Mg3Ni2Ga (Fd-3m)

The starting structure is Crystallography Open Database 2108618.

VASP relaxed the atoms and the lattice in PBE, with PBE PAW potentials (Mg, Ni_pv, Ga_d), a 520 eV cutoff, Gaussian smearing of 0.1 eV and 4×4×4 k-points along the computed cell's own vectors. The spins are collinear and spin–orbit coupling is left out, so no moment has an orbital part. An atom's moment is the part within a sphere round it, so the atoms' moments needn't add up to the cell's.

Computing times, on virtual CPUs of a shared Intel Xeon server
Method | k-points | Work | Runs | Total CPU time
PBE (VASP) | 4×4×4 | 1 cell of 24 atoms, relaxed | 4 | 1.8 h
A total includes any relaxation, mostly from another method's geometry, and further runs for band edges, spin states, other properties or references, whose cells and meshes can differ.

The PBE formation energy is against the pure elements, each relaxed by the same method, and has no fitted corrections. In a test on known compounds, such values lay typically 0.05 eV per atom from measured enthalpies, and over 0.18 in one case of ten. It doesn't show whether the crystal is stable against other compounds.

The crystal is cubic, Fd-3m (No. 227, origin choice 1), with a = 11.491 Å. These and the sites are of the conventional cell, and the computed one has 24 atoms.

Element | Site | Position | Spin moment in PBE (μB)
Mg | 48f | 0, 0, 0.1955 | 0.00
Ni | 32e | 0.0821, 0.0821, 0.4179 | 0.00
Ga | 16d | 0.1250, 0.1250, 0.6250 | 0.00

Net spin moment of the 24-atom cell: PBE gives 0.00 μB
Formation energy: PBE gives −0.308 eV/atom
Volume: PBE gives 15.80 Å³ per atom

In PBE the state given has no atom with a moment of 0.1 μB or more, and no gap or one of under 0.1 eV. Its spins started with sizes of 1.5 μB on Ni. The crystal was first relaxed from a start with parallel spins, and two other patterns of signs were then tried at that geometry. Both ended with much the same moments as the first. An order that wasn't tried may lie lower. The relaxation kept the symmetry of the atoms and their starting spins. Any distortions of under 0.02 Å were then averaged out.

The measured lattice constant a is 11.4886 Å at 293 K (Pavlyuk et al., 2020), while PBE gives 11.491 Å.